Hf8MoW3Pb4 (I4/mmm)

This crystal was built from Hf2MoIn (P4/mmm) by replacing In by Pb, then replacing 75% of the Mo by W in an ordered pattern.

Structure relaxed by r2SCAN in the program VASP. Relaxed separately: PBEsol (VASP) and the machine-learned potential PET-OMat-S.

Computing times, on virtual CPUs of a shared Intel Xeon server
Method | k-points | One run
r2SCAN (VASP) | 5×5×5 | not given
r2SCAN (GPAW) | 5×5×5 | 25 min on 8 CPUs
PBEsol (VASP) | 5×5×5 | not given
PET-OMat-S | n/a | under 1 s on 1 CPU
One run is the wall time to compute the 16-atom cell from scratch, at fixed geometry with those k-points, plus any analysis of its bands, orbitals and charges, which differs between methods.

The density of states is a broadened average over interpolated bands, and can be 20% or more from the value at the Fermi level itself. The k-mesh alone can make changes of about 3% in the density of states, so its trend here is hardly resolved.

Method | Formation energy (eV/atom) | Volume per atom (Å³) | Bulk modulus (GPa) | Density of states within 0.4 eV of E_F (states/eV per atom)
r2SCAN | −0.053 | 20.38 | n/a | 0.46
PBEsol | −0.043 | 19.99 | n/a | 0.51
PET-OMat-S | 0.000 | 21.15 | 90 | n/a

It has no band gap in r2SCAN.

At 0 K, PET-OMat-S finds no imaginary vibration in a supercell of 64 atoms.

The crystal is tetragonal (I4/mmm). Its primitive cell in extended XYZ format, in Å:
16
Lattice="0 7.0342 0 -7.0342 0 0 3.5171 3.5171 6.5888" pbc="T T T"
W -5.276 1.759 0
W -1.759 1.759 0
W -5.276 5.276 0
Mo -1.759 5.276 0
Pb 1.759 8.793 3.303
Pb -1.759 1.759 3.294
Pb 1.759 5.276 3.294
Pb -1.759 5.276 3.286
Hf 0.002 7.036 1.494
Hf -3.519 7.036 1.494
Hf 0.002 3.515 1.494
Hf -3.519 3.515 1.494
Hf -0.002 7.033 5.095
Hf -3.515 7.033 5.095
Hf -0.002 3.519 5.095
Hf -3.515 3.519 5.095